Relaxed structures: TiTa5Ru6

In TiTa5Ru6 at 12 GPa, every Ru atom was replaced by Al, Ir or Pt. Each began in the structure of TiTa5Ru6, and the atoms and the lattice relaxed at 12 GPa within its symmetry.

TiTa5Al6 (P2/m), at 12 GPa, relaxed in r2SCAN (VASP):
{"group": "P2/m", "cell": {"a": 5.617, "b": 3.907, "c": 8.81, "beta": 107.15}, "sites": [["Al", "1a", 0, 0, 0], ["Al", "1h", 0.5, 0.5, 0.5], ["Al", "2m", 0.3305, 0, 0.6654], ["Al", "2n", 0.1656, 0.5, 0.8322], ["Ta", "1d", 0.5, 0, 0], ["Ta", "2m", 0.1665, 0, 0.3351], ["Ta", "2n", 0.3348, 0.5, 0.1685], ["Ti", "1f", 0, 0.5, 0.5]]}

TiTa5Al6 (P2/m), at 12 GPa, relaxed in PBE (VASP):
{"group": "P2/m", "cell": {"a": 5.652, "b": 3.9, "c": 8.862, "beta": 107.12}, "sites": [["Al", "1a", 0, 0, 0], ["Al", "1h", 0.5, 0.5, 0.5], ["Al", "2m", 0.3309, 0, 0.6653], ["Al", "2n", 0.1661, 0.5, 0.832], ["Ta", "1d", 0.5, 0, 0], ["Ta", "2m", 0.1655, 0, 0.3352], ["Ta", "2n", 0.334, 0.5, 0.1686], ["Ti", "1f", 0, 0.5, 0.5]]}

TiTa5Ir6 (P2/m), at 12 GPa, relaxed in r2SCAN (VASP):
{"group": "P2/m", "cell": {"a": 5.492, "b": 4.066, "c": 8.425, "beta": 104.3}, "sites": [["Ir", "1a", 0, 0, 0], ["Ir", "1f", 0, 0.5, 0.5], ["Ir", "2m", 0.3567, 0, 0.6485], ["Ir", "2n", 0.3157, 0.5, 0.1784], ["Ta", "1d", 0.5, 0, 0], ["Ta", "2m", 0.1286, 0, 0.3226], ["Ta", "2n", 0.2023, 0.5, 0.8415], ["Ti", "1h", 0.5, 0.5, 0.5]]}

TiTa5Ir6 (P2/m), at 12 GPa, relaxed in PBE (VASP):
{"group": "P2/m", "cell": {"a": 5.52, "b": 4.061, "c": 8.485, "beta": 104.48}, "sites": [["Ir", "1a", 0, 0, 0], ["Ir", "1f", 0, 0.5, 0.5], ["Ir", "2m", 0.353, 0, 0.6521], ["Ir", "2n", 0.3193, 0.5, 0.1763], ["Ta", "1d", 0.5, 0, 0], ["Ta", "2m", 0.1358, 0, 0.3249], ["Ta", "2n", 0.1959, 0.5, 0.8397], ["Ti", "1h", 0.5, 0.5, 0.5]]}

TiTa5Pt6 (P2/m), at 12 GPa, relaxed in r2SCAN (VASP):
{"group": "P2/m", "cell": {"a": 5.615, "b": 3.897, "c": 8.8, "beta": 106.85}, "sites": [["Pt", "1a", 0, 0, 0], ["Pt", "1h", 0.5, 0.5, 0.5], ["Pt", "2m", 0.3298, 0, 0.6648], ["Pt", "2n", 0.1663, 0.5, 0.8324], ["Ta", "1d", 0.5, 0, 0], ["Ta", "2m", 0.1666, 0, 0.3343], ["Ta", "2n", 0.3341, 0.5, 0.1686], ["Ti", "1f", 0, 0.5, 0.5]]}

TiTa5Pt6 (P2/m), at 12 GPa, relaxed in PBE (VASP):
{"group": "P2/m", "cell": {"a": 5.636, "b": 3.917, "c": 8.839, "beta": 106.99}, "sites": [["Pt", "1a", 0, 0, 0], ["Pt", "1h", 0.5, 0.5, 0.5], ["Pt", "2m", 0.3301, 0, 0.6649], ["Pt", "2n", 0.1663, 0.5, 0.8324], ["Ta", "1d", 0.5, 0, 0], ["Ta", "2m", 0.1662, 0, 0.3346], ["Ta", "2n", 0.334, 0.5, 0.1686], ["Ti", "1f", 0, 0.5, 0.5]]}
